Relaxed structures: Ti3AlC2

The amount of Mo in Ti3AlC2 was varied, by putting it in place of one Ti atom (3-fold site) in cells of 36 and 12 atoms. In each cell the atoms and the lattice relaxed.

Mo substituting for Ti (3-fold site) in Ti3AlC2 (P63/mmc), 5.56% Mo, relaxed in PBEsol (GPAW):
{"group": "P31m", "cell": {"a": 5.286, "c": 18.431}, "sites": [["Al", "3c", 0, 0.667, 0.7502], ["Al", "3c", 0, 0.6755, 0.2489], ["C", "1a", 0, 0, 0.5689], ["C", "1a", 0, 0, 0.9314], ["C", "2b", "1/3", "2/3", 0.5688], ["C", "2b", "1/3", "2/3", 0.9312], ["C", "3c", 0, 0.334, 0.4299], ["C", "3c", 0, 0.334, 0.0695], ["Mo", "1a", 0, 0, 0.127], ["Ti", "1a", 0, 0, 0.3728], ["Ti", "2b", "1/3", "2/3", 0.1294], ["Ti", "2b", "1/3", "2/3", 0.3711], ["Ti", "3c", 0, 0.3333, 0.8736], ["Ti", "3c", 0, 0.3334, 0.6269], ["Ti", "3c", 0, 0.665, 0.0012], ["Ti", "3c", 0, 0.6665, 0.4993]]}

Mo substituting for Ti (3-fold site) in Ti3AlC2 (P63/mmc), 16.7% Mo, relaxed in PBEsol (GPAW):
12
Lattice="0 2.6331 1.5202 0 -2.6331 1.5202 18.4394 0 0" pbc="T T T"
Ti 0.046 0 0
Al 4.579 0 0
Ti 9.198 0 0
Al 13.835 0 0
Mo 2.405 -0.878 1.52
Ti 6.838 -0.878 1.52
C 10.488 -0.878 1.52
C 17.17 -0.878 1.52
C 1.272 0.878 1.52
C 7.928 0.878 1.52
Ti 11.56 0.878 1.52
Ti 16.098 0.878 1.52
